Relaxed structures: B2AlAsSb2

One point defect at a time was put into B2AlAsSb2: Al vacancy; Sb-on-As antisite; As interstitial. The perfect cell has 24 atoms. Its lattice was held, and the atoms relaxed.

B2AlAsSb2 (P3m1), relaxed in PBEsol (VASP):
{"group": "P3m1", "cell": {"a": 3.793, "c": 9.475}, "sites": [["Al", "1b", "1/3", "2/3", 0.3208], ["As", "1a", 0, 0, 0.22], ["B", "1a", 0, 0, 0.9997], ["B", "1c", "2/3", "1/3", 0.683], ["Sb", "1b", "1/3", "2/3", 0.6042], ["Sb", "1c", "2/3", "1/3", 0.9223]]}

A neutral Al vacancy in B2AlAsSb2 (P3m1), 24-atom cell, relaxed in PBEsol (VASP):
{"group": "P3m1", "cell": {"a": 7.585, "c": 9.475}, "sites": [["Al", "3d", 0.5058, 0.0116, 0.3133], ["As", "1b", "1/3", "2/3", 0.2209], ["As", "3d", 0.288, 0.144, 0.2259], ["B", "1b", "1/3", "2/3", 0.9995], ["B", "1c", "2/3", "1/3", 0.6877], ["B", "3d", 0.1651, 0.3303, 0.678], ["B", "3d", 0.3294, 0.1647, 0.0081], ["Sb", "1a", 0, 0, 0.5951], ["Sb", "1c", "2/3", "1/3", 0.9298], ["Sb", "3d", 0.1659, 0.3318, 0.9208], ["Sb", "3d", 0.5006, 0.0012, 0.6027]]}

A neutral Sb-on-As antisite in B2AlAsSb2 (P3m1), 24-atom cell, relaxed in PBEsol (VASP):
{"group": "P3m1", "cell": {"a": 7.585, "c": 9.475}, "sites": [["Al", "1a", 0, 0, 0.3208], ["Al", "3d", 0.5103, 0.0205, 0.3271], ["As", "3d", 0.3306, 0.1653, 0.2179], ["B", "1b", "1/3", "2/3", 0.9878], ["B", "1c", "2/3", "1/3", 0.6893], ["B", "3d", 0.1658, 0.3316, 0.6803], ["B", "3d", 0.3331, 0.1665, 0.9987], ["Sb", "1a", 0, 0, 0.6012], ["Sb", "1b", "1/3", "2/3", 0.2256], ["Sb", "1c", "2/3", "1/3", 0.9256], ["Sb", "3d", 0.1661, 0.3322, 0.919], ["Sb", "3d", 0.5018, 0.0036, 0.607]]}

A neutral As interstitial in B2AlAsSb2 (P3m1), 24-atom cell, relaxed in PBEsol (VASP):
25
Lattice="7.5851 0 0 -3.7926 6.5689 0 0 0 9.475" pbc="T T T"
As 5.687 2.432 1.414
As 1.894 3.281 1.979
As 0.029 6.493 1.965
As 3.76 6.493 1.965
Al 0.093 2.096 3.023
Al 3.696 2.096 3.023
Al 1.894 5.425 2.983
Al -1.898 5.713 3.093
As -1.898 3.439 3.616
Sb 1.894 5.464 5.589
Sb 0.077 2.171 5.71
Sb 3.712 2.171 5.71
Sb -1.898 5.61 5.764
B 5.687 1.08 6.263
B 0.009 4.41 6.354
B 3.78 4.41 6.354
B 1.894 1.138 6.597
Sb 5.687 1.046 8.499
Sb 0.023 4.418 8.605
Sb 3.766 4.418 8.605
Sb 1.894 1.119 8.776
B -1.898 3.348 9.13
B 3.8 0.012 9.374
B 7.574 0.012 9.374
B 1.894 3.317 9.399
